Computed properties of In3S4 (P-43m)

In3S4 was built from In3S4 (Fd-3m) by relaxing it anew from a structure of space group P-43m.

Our DFT code relaxed the cell in r2SCAN, with our DFT code's soft PAW datasets, plane waves to 500 eV, Gaussian smearing of 0.1 eV. A copy was also relaxed with the hybrid HSE06 (our DFT code), PBEsol (our DFT code) and the machine-learned potential PET-OMat-S.

Computing times, on virtual CPUs of a shared AMD EPYC server
Method | k-points | One run
r2SCAN (our DFT code) | 6×6×6 | 30 s on 1 CPU
r2SCAN (VASP) | 6×6×6 | not given
PBEsol (our DFT code) | 6×6×6 | 18 s on 1 CPU
revTPSS (VASP) | 6×6×6 | not given
OFR2 (VASP) | 6×6×6 | not given
HSE12s (our DFT code) | 6×6×6 | 60 s on 4 CPUs
HSE06 (our DFT code) | 6×6×6 | 55 s on 4 CPUs
PET-OMat-S | n/a | under 1 s on 1 CPU
One run is the wall time to compute the 7-atom cell from scratch, at fixed geometry with those k-points, plus any analysis of its bands, orbitals and charges, which differs between methods.

A machine-learned potential finds that this structure, once disturbed, distorts and gains at least 43 meV per atom. The formation energy's elemental references include the S8 molecule. HSE06 tends to make a metal's bands too wide and its moments too large, so a GGA is often nearer to measurement. The density of states is a broadened average over interpolated bands, and can be 20% or more from the value at the Fermi level itself.

The crystal is cubic (P-43m). Its primitive cell in extended XYZ format, in Å:
7
Lattice="5.7994 0 0 0 5.7994 0 0 0 5.7994" pbc="T T T"
S 1.403 1.403 1.403
S 1.403 4.396 4.396
S 4.396 4.396 1.403
S 4.396 1.403 4.396
In 0 2.9 2.9
In 2.9 0 2.9
In 2.9 2.9 0

At 0 K, PBEsol finds no imaginary vibration at the zone centre. In r2SCAN another structure, of space group Fd-3m, lies 68 meV/atom lower.

Property | r2SCAN | HSE06 | PBEsol | PET-OMat-S
Formation energy (eV/atom) | −0.630 | −0.532 | −0.464 | −0.478
Volume per atom (Å³) | 27.86 | 28.23 | 26.98 | 28.88
Bulk modulus (GPa) | n/a | n/a | 28 | 26
Density of states at E_F (states/eV per atom) | 0.33 | 0.30 | 0.33 | n/a
Shear modulus (GPa) | n/a | n/a | 3 | 4
Debye temperature from elasticity (K) | n/a | n/a | 89 | 110
Highest phonon at Γ (cm⁻¹) | n/a | 272 | 270 | 251

It has no band gap in r2SCAN, and the states at the Fermi level are mainly In s and S p. It has none in HSE12s or HSE06 either.